Relaxed structures: TiO2

One point defect at a time was put into strained TiO2: Ti vacancy; O interstitial. The perfect cell has 30 atoms. Its lattice was held, and the atoms relaxed.

A neutral Ti vacancy in TiO2 (Imma), under +3% of biaxial strain in the (100) plane, 30-atom cell, spin-polarized, relaxed in PBEsol:
29
Lattice="4.9194 1.943 -5.5119 4.9194 -1.943 5.5119 4.9194 -5.8289 -1.8373" pbc="T T T"
O 10.205 -4.044 -5.528
O 9.283 -2.117 -3.784
O 7.72 -4.05 -3.73
Ti 9.793 -3.86 -3.702
O 5.285 -1.785 -3.659
Ti 7.485 -1.811 -3.716
O 7.517 0 -3.675
O 12.771 -5.785 -1.955
O 6.995 -2.17 -1.916
O 6.995 -5.602 -1.758
O 4.485 -3.886 -1.837
O 10.233 -3.886 -1.837
Ti 12.341 -3.886 -1.837
Ti 4.913 -1.983 -1.803
Ti 2.381 -0.119 -1.819
O 4.55 -0.044 -1.761
O 2.932 -1.987 -1.719
O 9.469 -1.899 -0.076
O 5.46 -1.668 -0.061
Ti 7.485 -5.96 0.041
O 11.823 -4.002 -0.015
Ti 9.793 -3.912 0.027
Ti 7.3 -1.824 -0.018
O 9.283 -5.655 0.109
O 7.72 -3.722 0.056
O 7.476 -1.943 1.837
O 6.904 -5.713 1.853
Ti 9.833 -7.732 3.641
O 5.46 -2.218 3.736

A neutral O interstitial in TiO2 (Imma), under +3% of biaxial strain in the (100) plane, 30-atom cell, relaxed in PBEsol:
31
Lattice="4.9194 1.943 -5.5119 4.9194 -1.943 5.5119 4.9194 -5.8289 -1.8373" pbc="T T T"
O 10.276 -3.97 -5.53
O 6.942 -1.879 -5.527
O 7.867 -3.895 -3.838
O 11.853 -3.982 -3.697
Ti 9.774 -3.924 -3.703
O 5.392 -1.995 -3.682
Ti 7.444 -1.995 -3.682
O 9.425 -1.995 -3.682
O 7.867 -0.095 -3.525
Ti 2.516 -0.046 -1.891
O 6.893 -5.161 -1.838
O 4.427 -3.923 -1.806
O 10.262 -3.942 -1.848
Ti 12.34 -3.91 -1.838
O 6.942 -2.112 -1.837
Ti 4.851 -2.023 -1.847
O 4.424 -0.059 -1.79
O 9.343 -5.874 -0.062
Ti 7.435 -5.887 0.04
Ti 9.77 -3.911 -0.004
O 5.343 -1.991 -0.003
Ti 7.421 -2.023 -0.014
O 9.347 -2.01 -0.045
O 1.973 -0.772 -0.014
O 7.837 -0.052 -0.007
Ti 9.745 -0.052 -0.007
O 7.845 -3.916 0.17
O 6.934 -1.951 1.846
Ti 4.854 -2.009 1.851
O 7.845 -3.96 3.49
O 5.357 -1.964 3.679
